Relaxed structures: Nb2CrN3

In Nb2CrN3 at 4 GPa, every Nb atom was replaced by Zr, Hf, Ta or W. Each began in the structure of Nb2CrN3, and the atoms and the lattice relaxed at 4 GPa within its symmetry.

Nb2CrN3 (P-6m2), at 4 GPa, relaxed in LDA (VASP):
{"group": "P-6m2", "cell": {"a": 2.845, "c": 8.164}, "sites": [["Cr", "1f", "2/3", "1/3", 0.5], ["N", "1c", "1/3", "2/3", 0], ["N", "2h", "1/3", "2/3", 0.3481], ["Nb", "2i", "2/3", "1/3", 0.1754]]}

Zr2CrN3 (P-6m2), at 4 GPa, relaxed in LDA (VASP):
{"group": "P-6m2", "cell": {"a": 2.927, "c": 8.341}, "sites": [["Cr", "1f", "2/3", "1/3", 0.5], ["N", "1c", "1/3", "2/3", 0], ["N", "2h", "1/3", "2/3", 0.3585], ["Zr", "2i", "2/3", "1/3", 0.1753]]}

Hf2CrN3 (P-6m2), at 4 GPa, relaxed in LDA (VASP):
{"group": "P-6m2", "cell": {"a": 2.902, "c": 8.27}, "sites": [["Cr", "1f", "2/3", "1/3", 0.5], ["Hf", "2i", "2/3", "1/3", 0.1751], ["N", "1c", "1/3", "2/3", 0], ["N", "2h", "1/3", "2/3", 0.3551]]}

Ta2CrN3 (P-6m2), at 4 GPa, relaxed in LDA (VASP):
{"group": "P-6m2", "cell": {"a": 2.848, "c": 8.186}, "sites": [["Cr", "1f", "2/3", "1/3", 0.5], ["N", "1c", "1/3", "2/3", 0], ["N", "2h", "1/3", "2/3", 0.3468], ["Ta", "2i", "2/3", "1/3", 0.1758]]}

W2CrN3 (P-6m2), at 4 GPa, relaxed in LDA (VASP):
{"group": "P-6m2", "cell": {"a": 2.793, "c": 8.185}, "sites": [["Cr", "1f", "2/3", "1/3", 0.5], ["N", "1c", "1/3", "2/3", 0], ["N", "2h", "1/3", "2/3", 0.3436], ["W", "2i", "2/3", "1/3", 0.1755]]}
